Relaxed structures: ScB3N4

The amount of Si in ScB3N4 was varied, by putting it in place of one B atom (site 4 of 4) in cells of 32 and 16 atoms. In each cell the atoms and the lattice relaxed.

Si substituting for B (site 4 of 4) in ScB3N4 (Imm2), 8.33% Si, spin-polarized, relaxed in PBE+D3(BJ) (VASP):
32
Lattice="2.6619 0.1151 -4.4245 2.6621 -0.114 4.4246 -1.3335 -12.4872 -1.9051" pbc="T T T"
B 2.662 -5.583 -4.246
N 2.65 -4.123 -3.842
N 1.33 -6.348 -3.63
N 2.662 -9.622 -3.279
B 2.676 -0.051 -3.299
B 1.332 -9.267 -2.718
Sc 1.33 -4.263 -2.239
B 1.331 -6.687 -2.065
N 1.332 -8.158 -1.702
N 3.992 -8.157 -1.702
N -0.004 -5.946 -1.408
N 2.665 -5.945 -1.408
B 1.329 -0.098 -1.083
Si 3.991 -0.668 -1.033
N 1.33 -2.623 -0.822
N 3.992 -2.467 -0.729
B 0.036 -3.065 -0.302
B 2.624 -3.064 -0.301
N 2.577 -0.057 -0.315
Sc -0.001 -8.11 -0.175
Sc 2.662 -8.113 -0.173
B 2.661 -5.698 0.18
N 2.673 -4.238 0.584
N 1.331 -6.456 0.795
B 2.643 -0.166 1.125
N 2.662 -9.738 1.151
B 1.33 -9.38 1.708
N 1.329 -0.336 1.768
N 3.991 -0.213 1.84
Sc 1.329 -4.337 2.176
B 1.33 -6.794 2.363
N 2.742 -0.171 4.11

Si substituting for B (site 4 of 4) in ScB3N4 (Imm2), 16.7% Si, relaxed in PBE+D3(BJ) (VASP):
16
Lattice="-2.6936 0 0 0 -0.2619 -4.4837 1.3468 -12.507 -2.8728" pbc="T T T"
B -1.359 -12.57 -5.896
N -0.012 -12.366 -5.264
Sc -0.012 -8.409 -5.001
B -0.012 -5.974 -4.894
N -0.012 -4.485 -4.572
N -0.012 -0.312 -4.437
N -1.359 -6.675 -4.201
Si -0.012 -11.923 -3.614
N -0.012 -10.16 -3.396
Sc -1.359 -4.516 -3.053
B -1.359 -9.511 -3.041
B -1.359 -6.899 -2.593
N -1.359 -8.345 -2.176
N -0.012 -6.108 -1.981
N -1.359 -2.873 -1.753
B -0.012 -3.196 -1.168
